Ir4Sb3AsTe4 (Cm)

Ir4Sb3AsTe4 was modelled from IrAsTe (Pmn21) by replacing 75% of the As by Sb in an ordered pattern.

We optimised the atoms and lattice with plane-wave PBEsol, keeping the symmetry. For comparison we relaxed it with the machine-learned potential MACE-MPA-0 and r2SCAN.

Computing times, on virtual CPUs of a shared AMD EPYC server
Method | k-points | One run
PBEsol | 6×6×6 | 3.1 min on 1 CPU
r2SCAN | 6×6×6 | 1.9 min on 2 CPUs
HSE06 | 6×6×6 | 2.7 min on 16 CPUs
MACE-MPA-0 | n/a | under 1 s on 1 CPU
One run is the wall time to compute the 12-atom cell from scratch, at fixed geometry with those k-points, plus any analysis of its bands, orbitals and charges, which differs between methods.

The density of states is a broadened average over interpolated bands, and can be 20% or more from the value at the Fermi level itself.

Formation energy (eV/atom): PBEsol gives −0.390, MACE-MPA-0 gives −0.417, r2SCAN gives −0.461
Volume per atom (Å³): PBEsol gives 22.19, MACE-MPA-0 gives 22.88, r2SCAN gives 22.60
Bulk modulus (GPa): PBEsol gives 134, MACE-MPA-0 gives 126, r2SCAN gives 130
Density of states within 0.4 eV of E_F (states/eV per atom): PBEsol gives 0.09, r2SCAN gives 0.06

It has no band gap in PBEsol, and the states at the Fermi level are mainly Ir d and Te p. The hybrid HSE06 in a DFT program disagrees on the formation energy, giving −0.589 eV/atom.

At 0 K, PBEsol finds no imaginary vibration at the zone centre. Its PBEsol energy of mixing from IrAsTe and IrSbTe in the Pmn21 structure is +14 meV/atom.

{"space_group": "Cm (No. 8)", "abc_angstrom": [10.423, 8.051, 8.159], "angles": [90, 128.92, 90], "sites": [["Sb", "4b", 0.0821, 0.2501, 0.6386], ["Sb", "2a", 0.3047, 0, 0.1397], ["As", "2a", 0.8078, 0, 0.1365], ["Te", "4b", 0.169, 0.2493, 0.373], ["Te", "2a", 0.4651, 0, 0.8882], ["Te", "2a", 0.9525, 0, 0.8685], ["Ir", "4b", 0.3739, 0.2548, 0.0058], ["Ir", "2a", 0.3775, 0, 0.5082], ["Ir", "2a", 0.8747, 0, 0.4887]]}